Crystal record: CaFeOS (P21)

This crystal was modelled from CaFeOSe (Cmc21) by replacing Se by S.

How was it computed?
r2SCAN: meta-GGA DFT (our DFT code), gave the structure
HSE06: hybrid DFT (our DFT code), relaxed for itself

Computing times, on virtual CPUs of a shared AMD EPYC server
Method | k-points | One run
r2SCAN (our DFT code) | 4×4×4 | 2 min on 2 CPUs
r2SCAN+rVV10 (our DFT code) | 4×4×4 | 67 s on 2 CPUs
TASK (VASP) | 4×4×4 | not given
HSE06 (our DFT code) | 3×3×3 | 1.7 min on 2 CPUs
PBE0 (VASP) | 3×2×2 | not given
PBEsol+DMFT (w2dynamics) | 10×6×10 | not given
One run is the wall time to compute the 16-atom cell from scratch, at fixed geometry with those k-points, plus any analysis of its bands, orbitals and charges, which differs between methods. Semilocal runs correct the energies, forces and stresses of HSE06 (our DFT code) for a coarse k-mesh, and a single run's time leaves them out. DMFT's k-points and times are for primitive cells, which can have fewer atoms, and one run covers its bands and all the iterations of its loop.

To within 0.02 Å, the relaxed crystal has the higher symmetry Cmc21. In a test of crystals so near a higher symmetry, about one in twenty had stopped over 1 meV per atom short of its minimum. The formation energy's elemental references include the S8 molecule. The HSE06 k-mesh is coarse, which can put its gap about 0.05 eV off. Bulk CaFeOS was computed with one antiparallel order, which can lower its symmetry. At its relaxed geometry under PBEsol, the parallel order ends about 170 meV per magnetic atom higher, and no other order was tried.

Where are the atoms?
The crystal is monoclinic (P21). Its 16-atom cell in fractional coordinates:
a, b, c = 5.729, 6.744, 7.552 Å; α, β, γ = 73.76°, 90°, 90°
O 0.9498 0.142 0.2144
O 0.4498 0.858 0.2856
O 0.9498 0.142 0.7144
O 0.4498 0.858 0.7856
Ca 0.51 0.6604 0.0849
Ca 0.01 0.3396 0.4151
Ca 0.51 0.6604 0.5849
Ca 0.01 0.3396 0.9151
Fe 0.6195 0.1074 0.2232
Fe 0.1195 0.8926 0.2768
Fe 0.6195 0.1074 0.7232
Fe 0.1195 0.8926 0.7768
S 0.0049 0.679 0.0802
S 0.5049 0.321 0.4198
S 0.0049 0.679 0.5802
S 0.5049 0.321 0.9198

What does the calculation predict?
Property | Method and value
Band gap (eV) | r2SCAN gives 1.12, HSE06 gives 3.01
Formation energy (eV/atom) | r2SCAN gives −1.911, HSE06 gives −1.986
Volume per atom (Å³) | r2SCAN gives 17.51, HSE06 gives 17.87

In r2SCAN the gap is nearly direct; the valence edge is mainly Fe d. PBEsol in our DFT code disagrees on the band gap, giving 0.12 eV. PBE0 typically makes a semiconductor's gap 0.5 eV too wide. The hybrid PBE0 in the program VASP disagrees on the band gap, giving 3.80 eV. Dynamical mean-field theory (PBEsol+DMFT in w2dynamics; U = 7.2 eV and J = 0.82 eV on Fe d; a static U of 8 eV on O p and 3 eV on S p) describes the paramagnet at 600 K. Such results depend on U and J, and a gap is typically 0.6 eV off. The paramagnet is an insulator, whose states are 84% Fe d just below the gap and 54% just above. It has a gap of about 2.3 eV and unscreened d moments of up to 3.8 μB.

What has been measured?
A sample of this composition has been made, with a cell that fits P63mc (Delacotte et al., 2015).

What is known of its stability?
At 0 K, r2SCAN finds no imaginary vibration at the zone centre.